Ti2Ir3RhSn2 (C222)

This crystal was modelled from TiRh2Sn (I4/mmm) by replacing 75% of the Rh by Ir in an ordered pattern.

Method
The DFT code relaxed the cell in r2SCAN, with the DFT code's soft PAW datasets, plane waves to 500 eV, Gaussian smearing of 0.1 eV. A copy was also relaxed with the hybrid HSE06, PBEsol and the machine-learned potential PET-MAD-S 1.6.

Computing times, on virtual CPUs of a shared AMD EPYC server
Method | k-points | One run
r2SCAN | 8×8×7 | 2 min on 1 CPU
PBEsol | 8×8×7 | 75 s on 1 CPU
r2SCAN+SOC | 8×8×7 | 2.1 min on 2 CPUs
HSE06 | 7×7×6 | 78 s on 6 CPUs
PET-MAD-S 1.6 | n/a | 1.2 s on 1 CPU
One run is the wall time to compute the 8-atom cell from scratch, at fixed geometry with those k-points, plus any analysis of its bands, orbitals and charges, which differs between methods.

HSE06 tends to make a metal's bands too wide and its moments too large, so a GGA is often nearer to measurement. The density of states is a broadened average over interpolated bands, and can be 20% or more from the value at the Fermi level itself.

Properties
Property | r2SCAN | HSE06 | PBEsol | PET-MAD-S 1.6
Formation energy (eV/atom) | −0.689 | −0.846 | −0.646 | −0.689
Volume per atom (Å³) | 15.67 | 15.50 | 15.45 | 15.75
Bulk modulus (GPa) | n/a | n/a | 231 | 205
Density of states within 0.4 eV of E_F (states/eV per atom) | 0.40 | 0.15 | 0.50 | n/a
Shear modulus (GPa) | n/a | n/a | 93 | 89
Debye temperature from elasticity (K) | n/a | n/a | 351 | 343

It has no band gap in r2SCAN, and the states at the Fermi level are mainly Ti d and Ir d. It has none in HSE06 either.

Stability
At 0 K, r2SCAN finds no imaginary vibration at the zone centre. Its r2SCAN energy of mixing from TiRh2Sn and TiIr2Sn in the I4/mmm structure is −5 meV/atom.

Structure
The crystal is orthorhombic, C222 (No. 21), with a = 5.810 Å, b = 7.430 Å, c = 5.810 Å. Its sites are Ti 4k (1/4, 1/4, 0.744); Ir 2c (0, 1/2, 1/2), 2a (0, 0, 0), 2d (0, 0, 1/2); Rh 2b (0, 1/2, 0); Sn 4k (1/4, 1/4, 0.245).